Relaxed structures: TmTl

The outermost plane of Tl on both faces of a (110) film of TmTl was replaced by Zn, In or Hg. The film has 8 atoms in its cell. They relaxed, at the in-plane lattice that an earlier step gave it.

A (110) film of TmTl, about 11 Å thick, spin-polarized, relaxed in PBEsol:
8
Lattice="3.7645 0 0 0 5.3238 0 0 0 20.9858" pbc="T T F"
Tl 1.882 0 6.497
Tm 0 2.662 6.46
Tl 1.882 2.662 9.08
Tm 0 0 9.229
Tm 0 2.662 11.757
Tl 1.882 0 11.906
Tm 0 0 14.526
Tl 1.882 2.662 14.488

A (110) film of TmTl, about 11 Å thick, with Zn for the outermost Tl, spin-polarized, relaxed in PBEsol:
8
Lattice="3.7645 0 0 0 5.3238 0 0 0 21.0658" pbc="T T F"
Tm 0 2.662 6.671
Zn 1.882 0 6.788
Tm 0 0 9.142
Tl 1.882 2.662 9.237
Tl 1.882 0 11.828
Tm 0 2.662 11.924
Zn 1.882 2.662 14.278
Tm 0 0 14.395

A (110) film of TmTl, about 11 Å thick, with Hg for the outermost Tl, spin-polarized, relaxed in PBEsol:
8
Lattice="3.7645 0 0 0 5.3238 0 0 0 21.0658" pbc="T T F"
Tm 0 2.662 6.61
Hg 1.882 0 6.703
Tm 0 0 9.172
Tl 1.882 2.662 9.212
Tl 1.882 0 11.854
Tm 0 2.662 11.894
Hg 1.882 2.662 14.363
Tm 0 0 14.456
